Relaxed structures: BaNb4O6

In BaNb4O6, one Nb atom in 12 (5-fold site) was replaced by Sb or Ta. All runs used one cell of 33 atoms, in which the atoms and the lattice relaxed.

BaNb4O6 (Cmmm), relaxed in r2SCAN:
{"group": "Cmmm", "cell": {"a": 5.928, "b": 5.929, "c": 8.216}, "sites": [["Ba", "2a", 0, 0, 0], ["Nb", "4f", 0.25, 0.25, 0.5], ["Nb", "4l", 0, 0.5, 0.2537], ["O", "2b", 0, 0.5, 0], ["O", "2d", 0, 0, 0.5], ["O", "8m", 0.25, 0.25, 0.2429]]}

BaNb4O6 (Cmmm), relaxed in PBEsol:
{"group": "Cmmm", "cell": {"a": 5.892, "b": 5.893, "c": 8.159}, "sites": [["Ba", "2a", 0, 0, 0], ["Nb", "4f", 0.25, 0.25, 0.5], ["Nb", "4l", 0, 0.5, 0.2525], ["O", "2b", 0, 0.5, 0], ["O", "2d", 0, 0, 0.5], ["O", "8m", 0.25, 0.25, 0.2424]]}

BaNb4O6 (Cmmm), relaxed in HSE06:
{"group": "Cmmm", "cell": {"a": 5.896, "b": 5.897, "c": 8.196}, "sites": [["Ba", "2a", 0, 0, 0], ["Nb", "4f", 0.25, 0.25, 0.5], ["Nb", "4l", 0, 0.5, 0.2544], ["O", "2b", 0, 0.5, 0], ["O", "2d", 0, 0, 0.5], ["O", "8m", 0.25, 0.25, 0.2436]]}

BaNb4O6 (Cmmm), relaxed in HSE12s:
{"group": "Cmmm", "cell": {"a": 5.878, "b": 5.88, "c": 8.169}, "sites": [["Ba", "2a", 0, 0, 0], ["Nb", "4f", 0.25, 0.25, 0.5], ["Nb", "4l", 0, 0.5, 0.2541], ["O", "2b", 0, 0.5, 0], ["O", "2d", 0, 0, 0.5], ["O", "8m", 0.25, 0.25, 0.2436]]}

Sb substituting for Nb (5-fold site) in BaNb4O6 (Cmmm), 1 in 12, relaxed in r2SCAN:
{"group": "Cmm2", "cell": {"a": 5.968, "b": 17.938, "c": 8.285}, "sites": [["Ba", "2a", 0, 0, 0.9995], ["Ba", "4e", 0, 0.3317, 0.997], ["Nb", "2b", 0, 0.5, 0.7395], ["Nb", "4c", 0.25, 0.25, 0.5023], ["Nb", "4e", 0, 0.1658, 0.7456], ["Nb", "4e", 0, 0.1691, 0.2536], ["Nb", "8f", 0.2427, 0.086, 0.5041], ["O", "2a", 0, 0, 0.4955], ["O", "2b", 0, 0.5, 0.9877], ["O", "4c", 0.25, 0.25, 0.2449], ["O", "4c", 0.25, 0.25, 0.756], ["O", "4e", 0, 0.1686, 0.0007], ["O", "4e", 0, 0.3335, 0.5004], ["O", "8f", 0.2388, 0.0895, 0.2466], ["O", "8f", 0.2491, 0.4171, 0.7581], ["Sb", "2b", 0, 0.5, 0.2418]]}

Sb substituting for Nb (5-fold site) in BaNb4O6 (Cmmm), 1 in 12, relaxed in PBEsol:
{"group": "Cmm2", "cell": {"a": 5.935, "b": 17.846, "c": 8.231}, "sites": [["Ba", "2a", 0, 0, 0.9988], ["Ba", "4e", 0, 0.3327, 0.9963], ["Nb", "2b", 0, 0.5, 0.7407], ["Nb", "4c", 0.25, 0.25, 0.5031], ["Nb", "4e", 0, 0.1659, 0.7476], ["Nb", "4e", 0, 0.1696, 0.2533], ["Nb", "8f", 0.2434, 0.0858, 0.5027], ["O", "2a", 0, 0, 0.4952], ["O", "2b", 0, 0.5, 0.9838], ["O", "4c", 0.25, 0.25, 0.2454], ["O", "4c", 0.25, 0.25, 0.7572], ["O", "4e", 0, 0.1689, 0.0007], ["O", "4e", 0, 0.3332, 0.501], ["O", "8f", 0.2384, 0.0901, 0.2459], ["O", "8f", 0.2495, 0.417, 0.7576], ["Sb", "2b", 0, 0.5, 0.2474]]}

Sb substituting for Nb (5-fold site) in BaNb4O6 (Cmmm), 1 in 12, relaxed in HSE06:
{"group": "Cmm2", "cell": {"a": 5.938, "b": 17.852, "c": 8.302}, "sites": [["Ba", "2a", 0, 0, 0.0004], ["Ba", "4e", 0, 0.3319, 0.9976], ["Nb", "2b", 0, 0.5, 0.7377], ["Nb", "4c", 0.25, 0.25, 0.5034], ["Nb", "4e", 0, 0.1657, 0.7445], ["Nb", "4e", 0, 0.1696, 0.2545], ["Nb", "8f", 0.2425, 0.0861, 0.5039], ["O", "2a", 0, 0, 0.4956], ["O", "2b", 0, 0.5, 0.9787], ["O", "4c", 0.25, 0.25, 0.2465], ["O", "4c", 0.25, 0.25, 0.7553], ["O", "4e", 0, 0.1683, 0.0013], ["O", "4e", 0, 0.3334, 0.5009], ["O", "8f", 0.2376, 0.0901, 0.2498], ["O", "8f", 0.2494, 0.417, 0.756], ["Sb", "2b", 0, 0.5, 0.2408]]}

Sb substituting for Nb (5-fold site) in BaNb4O6 (Cmmm), 1 in 12, relaxed in HSE12s:
{"group": "Cmm2", "cell": {"a": 5.92, "b": 17.799, "c": 8.247}, "sites": [["Ba", "2a", 0, 0, 0.0005], ["Ba", "4e", 0, 0.3312, 0.9974], ["Nb", "2b", 0, 0.5, 0.7385], ["Nb", "4c", 0.25, 0.25, 0.5023], ["Nb", "4e", 0, 0.1656, 0.7445], ["Nb", "4e", 0, 0.1694, 0.2535], ["Nb", "8f", 0.2429, 0.086, 0.5048], ["O", "2a", 0, 0, 0.4959], ["O", "2b", 0, 0.5, 0.9865], ["O", "4c", 0.25, 0.25, 0.2451], ["O", "4c", 0.25, 0.25, 0.7551], ["O", "4e", 0, 0.1684, 0.0009], ["O", "4e", 0, 0.3335, 0.5005], ["O", "8f", 0.238, 0.0896, 0.2482], ["O", "8f", 0.2491, 0.4171, 0.7575], ["Sb", "2b", 0, 0.5, 0.2383]]}

Ta substituting for Nb (5-fold site) in BaNb4O6 (Cmmm), 1 in 12, relaxed in r2SCAN:
{"group": "Cmm2", "cell": {"a": 5.926, "b": 17.773, "c": 8.218}, "sites": [["Ba", "2a", 0, 0, 0.9983], ["Ba", "4e", 0, 0.3324, 0.9991], ["Nb", "2b", 0, 0.5, 0.7462], ["Nb", "4c", 0.25, 0.25, 0.4993], ["Nb", "4e", 0, 0.1665, 0.2541], ["Nb", "4e", 0, 0.1666, 0.7462], ["Nb", "8f", 0.2497, 0.4167, 0.501], ["O", "2a", 0, 0, 0.5006], ["O", "2b", 0, 0.5, 0.0037], ["O", "4c", 0.25, 0.25, 0.2426], ["O", "4c", 0.25, 0.25, 0.7565], ["O", "4e", 0, 0.1666, 0.9999], ["O", "4e", 0, 0.3333, 0.4999], ["O", "8f", 0.2478, 0.4176, 0.2421], ["O", "8f", 0.25, 0.4167, 0.7578], ["Ta", "2b", 0, 0.5, 0.2525]]}

Ta substituting for Nb (5-fold site) in BaNb4O6 (Cmmm), 1 in 12, relaxed in PBEsol:
{"group": "Cmm2", "cell": {"a": 5.891, "b": 17.67, "c": 8.161}, "sites": [["Ba", "2a", 0, 0, 0.998], ["Ba", "4e", 0, 0.3325, 0.9991], ["Nb", "2b", 0, 0.5, 0.7474], ["Nb", "4c", 0.25, 0.25, 0.4996], ["Nb", "4e", 0, 0.1666, 0.2529], ["Nb", "4e", 0, 0.1666, 0.7474], ["Nb", "8f", 0.2498, 0.4167, 0.5008], ["O", "2a", 0, 0, 0.5006], ["O", "2b", 0, 0.5, 0.0026], ["O", "4c", 0.25, 0.25, 0.2423], ["O", "4c", 0.25, 0.25, 0.7573], ["O", "4e", 0, 0.1666, 0], ["O", "4e", 0, 0.3333, 0.5], ["O", "8f", 0.2483, 0.4174, 0.2416], ["O", "8f", 0.25, 0.0833, 0.7581], ["Ta", "2b", 0, 0.5, 0.252]]}

Ta substituting for Nb (5-fold site) in BaNb4O6 (Cmmm), 1 in 12, relaxed in HSE06:
{"group": "Cmm2", "cell": {"a": 5.896, "b": 17.683, "c": 8.2}, "sites": [["Ba", "2a", 0, 0, 0.0016], ["Ba", "4e", 0, 0.3322, 0.0009], ["Nb", "2b", 0, 0.5, 0.2546], ["Nb", "4c", 0.25, 0.25, 0.5008], ["Nb", "4e", 0, 0.1665, 0.2547], ["Nb", "4e", 0, 0.1666, 0.7452], ["Nb", "8f", 0.2499, 0.4166, 0.4987], ["O", "2a", 0, 0, 0.4994], ["O", "2b", 0, 0.5, 0.9964], ["O", "4c", 0.25, 0.25, 0.2445], ["O", "4c", 0.25, 0.25, 0.7567], ["O", "4e", 0, 0.1667, 0.0004], ["O", "4e", 0, 0.3333, 0.5001], ["O", "8f", 0.2484, 0.4174, 0.757], ["O", "8f", 0.2499, 0.4167, 0.2429], ["Ta", "2b", 0, 0.5, 0.7468]]}

Ta substituting for Nb (5-fold site) in BaNb4O6 (Cmmm), 1 in 12, relaxed in HSE12s:
{"group": "Cmm2", "cell": {"a": 5.878, "b": 17.631, "c": 8.173}, "sites": [["Ba", "2a", 0, 0, 0.9984], ["Ba", "4e", 0, 0.3322, 0.9991], ["Nb", "2b", 0, 0.5, 0.7456], ["Nb", "4c", 0.25, 0.25, 0.4991], ["Nb", "4e", 0, 0.1665, 0.7456], ["Nb", "4e", 0, 0.1666, 0.2545], ["Nb", "8f", 0.2499, 0.4167, 0.5013], ["O", "2a", 0, 0, 0.5006], ["O", "2b", 0, 0.5, 0.0035], ["O", "4c", 0.25, 0.25, 0.2432], ["O", "4c", 0.25, 0.25, 0.7556], ["O", "4e", 0, 0.1667, 0.9996], ["O", "4e", 0, 0.3333, 0.4999], ["O", "8f", 0.2483, 0.4175, 0.2429], ["O", "8f", 0.25, 0.4167, 0.7573], ["Ta", "2b", 0, 0.5, 0.2527]]}
